Orthorhombic Fe4Co3NiPt4 from first principles

Fe4Co3NiPt4 was derived from FeCoPt (P63/mmc) by replacing 25% of the Co by Ni in an ordered pattern.

r2SCAN: meta-GGA DFT (VASP), gave the structure
PBEsol: plane-wave DFT (VASP), relaxed for itself
MACE-MPA-0: machine-learned potential, relaxed for itself
GAM: plane-wave DFT (VASP), at the r2SCAN geometry

Computing times, on virtual CPUs of a shared Intel Xeon server
Method | k-points | One run
r2SCAN (VASP) | 7×7×7 | not given
PBEsol (VASP) | 7×7×7 | not given
GAM (VASP) | 7×7×7 | not given
MACE-MPA-0 | n/a | under 1 s on 1 CPU
PBEsol+DMFT (w2dynamics) | 8×8×8 | 23 min on 16 CPUs
One run is the wall time to compute the 12-atom cell from scratch, at fixed geometry with those k-points, plus any analysis of its bands, orbitals and charges, which differs between methods. DMFT's k-points and times are for primitive cells, which can have fewer atoms, and one run covers its bands and all the iterations of its loop.

r2SCAN tends to overstate a metal's moments. GAM is a nonseparable gradient functional of the Minnesota family, made for molecules, including those with transition metals. The density of states is a broadened average over interpolated bands, and can be 20% or more from the value at the Fermi level itself. The spins were started parallel, and another order may lie lower.

The crystal is orthorhombic (Imm2). Its primitive cell in POSCAR format:
Fe4Co3NiPt4
1.0
4.1238 0 0
-2.0619 3.5683 5.2497
-2.0619 -3.5683 5.2497
Fe Ni Co Pt
4 1 3 4
Direct
0.124 0.4568 0.7912
0.626 0.9588 0.2932
0.875 0.5411 0.2089
0.375 0.0424 0.7076
0.375 0.7077 0.0423
0.875 0.2101 0.5399
0.6245 0.2907 0.9582
0.1255 0.7918 0.4593
0 0.999 0.001
0.4997 0.501 0.4984
0.2503 0.2516 0.249
0.75 0.749 0.751

At 0 K, MACE-MPA-0 finds no imaginary vibration in a supercell of 24 atoms.

Property | r2SCAN | PBEsol | MACE-MPA-0 | GAM
Formation energy (eV/atom) | −0.197 | −0.090 | −0.109 | n/a
Spin moment per atom (μB) | 1.67 | 1.54 | n/a | 1.66
Volume per atom (Å³) | 12.87 | 12.46 | 13.08 | n/a
Bulk modulus (GPa) | n/a | n/a | 211 | n/a
Density of states within 0.4 eV of E_F (states/eV per atom) | 0.47 | 0.71 | n/a | 0.68

It has no band gap in r2SCAN. Dynamical mean-field theory (PBEsol+DMFT in w2dynamics; U = 7.3 eV and J = 0.88 eV on Co d; U = 6.6 eV and J = 0.82 eV on Fe d; U = 8.5 eV and J = 0.93 eV on Ni d) describes the paramagnet at 600 K. Such results depend on U and J. The paramagnet is a bad metal, in which d electrons of Fe scatter too strongly to form quasiparticles, so it has no mass enhancement. It has unscreened d moments of up to 2.7 μB.